Computed properties of BaIrSO (P21/m)

This crystal was modelled from BaIrO2 (Cmcm) by replacing 50% of the O by S in an ordered pattern.

Our DFT code relaxed the cell in r2SCAN, with our DFT code's soft PAW datasets, plane waves to 500 eV, Gaussian smearing of 0.1 eV. That geometry also served for the hybrid HSE06 (our DFT code). A copy was also relaxed with PBEsol (our DFT code).

Computing times, on virtual CPUs of a shared AMD EPYC server
Method | k-points | One run
r2SCAN (our DFT code) | 7×7×7 | 97 s on 1 CPU
r2SCAN (GPAW) | 7×7×7 | not given
PBEsol (our DFT code) | 7×7×7 | 63 s on 1 CPU
mBEEF (VASP) | 7×7×7 | not given
LAK (VASP) | 7×7×7 | not given
HSE06 (our DFT code) | 6×6×6 | 93 s on 4 CPUs
HISS (our DFT code) | 6×6×6 | 75 s on 4 CPUs
One run is the wall time to compute the 8-atom cell from scratch, at fixed geometry with those k-points, plus any analysis of its bands, orbitals and charges, which differs between methods.

A machine-learned potential finds that this structure, once disturbed, distorts and gains at least 25 meV per atom. The formation energy's elemental references include the S8 molecule. HSE06 tends to make a metal's bands too wide and its moments too large, so a GGA is often nearer to measurement. The density of states is a broadened average over interpolated bands, and can be 20% or more from the value at the Fermi level itself.

The crystal is monoclinic (P21/m). Its primitive cell in JSON:
{"lattice_angstrom": [[0.0, -2.6809, -4.7098], [0.0, -3.4802, 5.1956], [-5.4841, 0.0, 0.0]], "species": ["O", "O", "S", "S", "Ba", "Ba", "Ir", "Ir"], "fractional": [[0.1183, 0.2697, 0.75], [0.8817, 0.7303, 0.25], [0.3861, 0.1663, 0.25], [0.6139, 0.8337, 0.75], [0.6678, 0.3504, 0.75], [0.3322, 0.6496, 0.25], [0.0, 0.0, 0.5], [0.0, 0.0, 0.0]]}

At 0 K, PBEsol finds no imaginary vibration at the zone centre, though the machine-learned potential MACE-MPA-0 finds almost no stiffness against one strain.

Property | r2SCAN | HSE06 | PBEsol
Formation energy (eV/atom) | −1.472 | n/a | −1.333
Volume per atom (Å³) | 20.78 | n/a | 20.03
Density of states within 0.4 eV of E_F (states/eV per atom) | 0.36 | 0.29 | 0.36

It has no band gap in r2SCAN. It has none in HSE06 or HISS either.